Relaxed structures: HgZn5Te6

In HgZn5Te6, one Te atom in 12 (site 2 of 4) was replaced by As, Br or Sb. All runs used one cell of 24 atoms, in which the atoms and the lattice relaxed.

HgZn5Te6 (R3), relaxed in PBEsol (our DFT code):
{"group": "R3", "cell": {"a": 7.496, "c": 21.37}, "sites": [["Hg", "3a", 0, 0, 0.8332], ["Te", "3a", 0, 0, 0.0398], ["Te", "3a", 0, 0, 0.3778], ["Te", "3a", 0, 0, 0.7028], ["Te", "9b", 0.0034, 0.3525, 0.877], ["Zn", "3a", 0, 0, 0.1633], ["Zn", "3a", 0, 0, 0.5015], ["Zn", "9b", 0.0049, 0.3377, 0.0002]]}

HgZn5Te6 (R3), relaxed in HSE06 (our DFT code):
{"group": "R3", "cell": {"a": 7.592, "c": 21.636}, "sites": [["Hg", "3a", 0, 0, 0.8334], ["Te", "3a", 0, 0, 0.0401], ["Te", "3a", 0, 0, 0.3773], ["Te", "3a", 0, 0, 0.7035], ["Te", "9b", 0.0027, 0.3508, 0.8767], ["Zn", "3a", 0, 0, 0.164], ["Zn", "3a", 0, 0, 0.5011], ["Zn", "9b", 0.004, 0.3371, 0.0001]]}

HgZn5Te6 (R3), relaxed in PBEsol+D3 (SIESTA):
{"group": "R3", "cell": {"a": 7.525, "c": 21.258}, "sites": [["Hg", "3a", 0, 0, 0.8349], ["Te", "3a", 0, 0, 0.0376], ["Te", "3a", 0, 0, 0.3785], ["Te", "3a", 0, 0, 0.7036], ["Te", "9b", 0.0048, 0.3528, 0.8764], ["Zn", "3a", 0, 0, 0.1616], ["Zn", "3a", 0, 0, 0.503], ["Zn", "9b", 0.0012, 0.3279, 0.3339]]}

As substituting for Te (site 2 of 4) in HgZn5Te6 (R3), 1 in 12, relaxed in PBEsol (our DFT code):
24
Lattice="-7.4089 0 0 3.7044 -6.4163 0 0 4.2775 14.2346" pbc="T T T"
Zn -1.219 -6.377 0.029
Zn 2.428 -4.283 0.029
Zn -1.209 -2.172 0.029
Te 2.349 -4.175 2.644
Te -1.263 -2.295 2.644
Te -4.79 0.054 2.644
Zn -3.704 -2.139 3.575
Hg 0 0 3.613
Zn 0 -4.278 3.877
Te -3.704 -2.139 6.19
As 0 -4.278 6.268
Te 0 0 6.374
Zn 2.294 -4.247 7.011
Zn -1.173 -2.306 7.011
Zn -4.825 0.137 7.011
Te -1.32 -2.042 9.682
Te -4.98 -0.122 9.682
Te -1.108 2.164 9.682
Zn 0 0 10.624
Zn -3.704 -2.139 10.742
Hg -3.704 2.139 10.678
Te 0 0 13.261
Te -3.704 -2.139 13.378
Te -3.704 2.139 13.459

As substituting for Te (site 2 of 4) in HgZn5Te6 (R3), 1 in 12, relaxed in r2SCAN (our DFT code):
24
Lattice="-7.4716 0 0 3.7358 -6.4706 0 0 4.3137 14.3534" pbc="T T T"
Zn -1.23 -6.432 0.03
Zn 2.449 -4.319 0.03
Zn -1.22 -2.19 0.03
Te 2.372 -4.209 2.665
Te -1.277 -2.312 2.665
Te -4.831 0.05 2.665
Zn -3.736 -2.157 3.607
Hg 0 0 3.646
Zn 0 -4.314 3.909
Te -3.736 -2.157 6.24
As 0 -4.314 6.313
Te 0 0 6.424
Zn 2.304 -4.284 7.068
Zn -1.178 -2.333 7.068
Zn -4.862 0.147 7.068
Te -1.329 -2.059 9.766
Te -5.024 -0.122 9.766
Te -1.118 2.18 9.766
Zn 0 0 10.715
Zn -3.736 -2.157 10.824
Hg -3.736 2.157 10.771
Te 0 0 13.375
Te -3.736 -2.157 13.486
Te -3.736 2.157 13.576

As substituting for Te (site 2 of 4) in HgZn5Te6 (R3), 1 in 12, relaxed in HSE06 (our DFT code):
24
Lattice="-7.5075 0 0 3.7537 -6.5017 0 0 4.3345 14.4137" pbc="T T T"
Zn -1.237 -6.466 0.025
Zn 2.464 -4.34 0.025
Zn -1.227 -2.197 0.025
Te 2.393 -4.24 2.679
Te -1.278 -2.309 2.679
Te -4.868 0.048 2.679
Zn -3.754 -2.167 3.62
Hg 0 0 3.65
Zn 0 -4.334 3.907
As 0 -4.334 6.325
Te -3.754 -2.167 6.268
Te 0 0 6.429
Zn 2.317 -4.307 7.117
Zn -1.183 -2.342 7.117
Zn -4.888 0.147 7.117
Te -1.326 -2.079 9.813
Te -5.044 -0.109 9.813
Te -1.138 2.188 9.813
Zn 0 0 10.765
Hg -3.754 2.167 10.824
Zn -3.754 -2.167 10.862
Te 0 0 13.438
Te -3.754 -2.167 13.538
Te -3.754 2.167 13.624

As substituting for Te (site 2 of 4) in HgZn5Te6 (R3), 1 in 12, relaxed in PBEsol+D3 (SIESTA):
24
Lattice="-7.4252 0 0 3.7126 -6.4304 0 0 4.2869 14.1807" pbc="T T T"
Zn -1.201 -6.387 0.025
Zn 2.419 -4.277 0.025
Zn -1.218 -2.197 0.025
Te 2.346 -4.194 2.649
Te -1.253 -2.302 2.649
Te -4.805 0.065 2.649
Zn -3.713 -2.143 3.545
Hg 0 0 3.596
Zn 0 -4.287 3.906
Te -3.713 -2.143 6.166
As 0 -4.287 6.279
Te 0 0 6.358
Zn 2.295 -4.251 6.966
Zn -1.178 -2.317 6.966
Zn -4.829 0.138 6.966
Te -1.337 -2.056 9.645
Te -4.976 -0.13 9.645
Te -1.112 2.186 9.645
Zn 0 0 10.538
Hg -3.713 2.143 10.595
Zn -3.713 -2.143 10.752
Te 0 0 13.182
Te -3.713 -2.143 13.375
Te -3.713 2.143 13.383

Br substituting for Te (site 2 of 4) in HgZn5Te6 (R3), 1 in 12, relaxed in PBEsol (our DFT code):
24
Lattice="-7.5664 -0.0001 0 3.7831 -6.5527 0.0002 0.0001 4.368 14.1328" pbc="T T T"
Te 2.411 -4.249 2.651
Te -1.327 -2.321 2.651
Te -4.91 0.03 2.651
Hg -0.014 0.005 3.443
Zn -3.797 -2.18 3.472
Zn -0.015 -4.364 3.571
Te -3.797 -2.179 6.122
Br -0.014 -4.362 6.251
Te -0.014 0.005 6.263
Zn 2.66 -4.338 7.117
Zn -1.372 -2.062 7.118
Zn -5.111 -0.137 7.116
Te -1.364 -2.072 9.712
Te -5.109 -0.128 9.711
Te -1.137 2.211 9.712
Zn -0.014 0.004 10.563
Hg -3.798 2.187 10.611
Zn -3.798 -2.18 10.686
Te -0.014 0.004 13.209
Te -3.797 -2.18 13.332
Te -3.797 2.188 13.416
Zn -1.254 -2.145 14.122
Zn 2.467 0.005 14.122
Zn -1.255 2.152 14.122

Br substituting for Te (site 2 of 4) in HgZn5Te6 (R3), 1 in 12, relaxed in PBEsol+D3 (SIESTA):
24
Lattice="-7.6009 0.0019 0.0002 3.8021 -6.582 -0.0006 -0.0016 4.3884 13.958" pbc="T T T"
Te 2.406 -4.274 2.65
Te -1.316 -2.345 2.648
Te -4.928 0.051 2.647
Hg -0.012 0.005 3.323
Zn -3.812 -2.187 3.398
Zn -0.012 -4.383 3.621
Te -3.812 -2.187 6.049
Te -0.014 0.005 6.157
Br -0.012 -4.381 6.255
Zn 2.618 -4.363 6.976
Zn -1.346 -2.113 6.982
Zn -5.114 -0.09 6.978
Te -1.364 -2.108 9.601
Te -5.11 -0.104 9.597
Te -1.173 2.23 9.596
Zn -0.015 0.007 10.368
Hg -3.816 2.201 10.499
Zn -3.817 -2.187 10.565
Te -0.015 0.007 13.024
Te -3.816 -2.186 13.213
Te -3.816 2.201 13.284
Zn -1.252 -2.133 13.934
Zn 2.456 0.005 13.938
Zn -1.251 2.147 13.936

Sb substituting for Te (site 2 of 4) in HgZn5Te6 (R3), 1 in 12, relaxed in PBEsol (our DFT code):
24
Lattice="-7.4603 0 0 3.7302 -6.4608 0 0 4.3072 14.3162" pbc="T T T"
Zn -1.228 -6.445 0.009
Zn 2.465 -4.302 0.009
Zn -1.237 -2.175 0.009
Te 2.398 -4.204 2.627
Te -1.288 -2.282 2.627
Te -4.84 0.026 2.627
Zn -3.73 -2.154 3.578
Hg 0 0 3.611
Zn 0 -4.307 3.733
Te -3.73 -2.154 6.213
Sb 0 -4.307 6.297
Te 0 0 6.388
Zn 2.443 -4.276 7.128
Zn -1.248 -2.207 7.128
Zn -4.925 0.023 7.128
Te -1.336 -2.032 9.785
Te -5.032 -0.141 9.785
Te -1.092 2.174 9.785
Zn 0 0 10.742
Hg -3.73 2.154 10.69
Zn -3.73 -2.154 10.83
Te 0 0 13.376
Te -3.73 -2.154 13.46
Te -3.73 2.154 13.492

Sb substituting for Te (site 2 of 4) in HgZn5Te6 (R3), 1 in 12, relaxed in r2SCAN (our DFT code):
24
Lattice="-7.5255 0 0 3.7627 -6.5173 0 0 4.3448 14.4334" pbc="T T T"
Zn -1.239 -6.5 0.008
Zn 2.486 -4.34 0.008
Zn -1.247 -2.194 0.008
Te 2.42 -4.239 2.648
Te -1.302 -2.302 2.648
Te -4.881 0.024 2.648
Zn -3.763 -2.172 3.602
Hg 0 0 3.64
Zn 0 -4.345 3.76
Sb 0 -4.345 6.34
Te -3.763 -2.172 6.262
Te 0 0 6.44
Zn 2.458 -4.314 7.191
Zn -1.256 -2.232 7.191
Zn -4.965 0.028 7.191
Te -1.347 -2.05 9.868
Te -5.077 -0.142 9.868
Te -1.102 2.191 9.868
Zn 0 0 10.829
Hg -3.763 2.172 10.786
Zn -3.763 -2.172 10.912
Te 0 0 13.484
Te -3.763 -2.172 13.567
Te -3.763 2.172 13.611

Sb substituting for Te (site 2 of 4) in HgZn5Te6 (R3), 1 in 12, relaxed in HSE06 (our DFT code):
24
Lattice="-7.5576 0 0 3.7788 -6.5451 0 0 4.3634 14.506" pbc="T T T"
Zn -1.246 -6.529 0.003
Zn 2.499 -4.359 0.003
Zn -1.253 -2.202 0.003
Te 2.44 -4.266 2.664
Te -1.304 -2.299 2.664
Te -4.914 0.02 2.664
Zn -3.779 -2.182 3.609
Hg 0 0 3.628
Zn 0 -4.363 3.755
Te -3.779 -2.182 6.294
Sb 0 -4.363 6.351
Te 0 0 6.44
Zn 2.472 -4.337 7.252
Zn -1.259 -2.236 7.252
Zn -4.992 0.028 7.252
Te -1.342 -2.071 9.927
Te -5.093 -0.127 9.927
Te -1.122 2.198 9.927
Zn 0 0 10.891
Hg -3.779 2.182 10.856
Zn -3.779 -2.182 10.963
Te -3.779 -2.182 13.631
Te 0 0 13.559
Te -3.779 2.182 13.674

Sb substituting for Te (site 2 of 4) in HgZn5Te6 (R3), 1 in 12, relaxed in PBEsol+D3 (SIESTA):
24
Lattice="-7.4857 0 0 3.7429 -6.4828 0 0 4.3219 14.2483" pbc="T T T"
Zn -1.206 -6.478 -0.001
Zn 2.47 -4.289 -0.001
Zn -1.264 -2.199 -0.001
Te 2.395 -4.221 2.628
Te -1.285 -2.298 2.628
Te -4.853 0.036 2.628
Zn -3.743 -2.161 3.539
Hg 0 0 3.543
Zn 0 -4.322 3.765
Te -3.743 -2.161 6.178
Sb 0 -4.322 6.322
Te 0 0 6.33
Zn 2.465 -4.291 7.092
Zn -1.259 -2.203 7.092
Zn -4.949 0.011 7.092
Te -1.357 -2.036 9.751
Te -5.044 -0.158 9.751
Te -1.084 2.193 9.751
Hg -3.743 2.161 10.548
Zn 0 0 10.678
Zn -3.743 -2.161 10.841
Te 0 0 13.311
Te -3.743 2.161 13.37
Te -3.743 -2.161 13.46
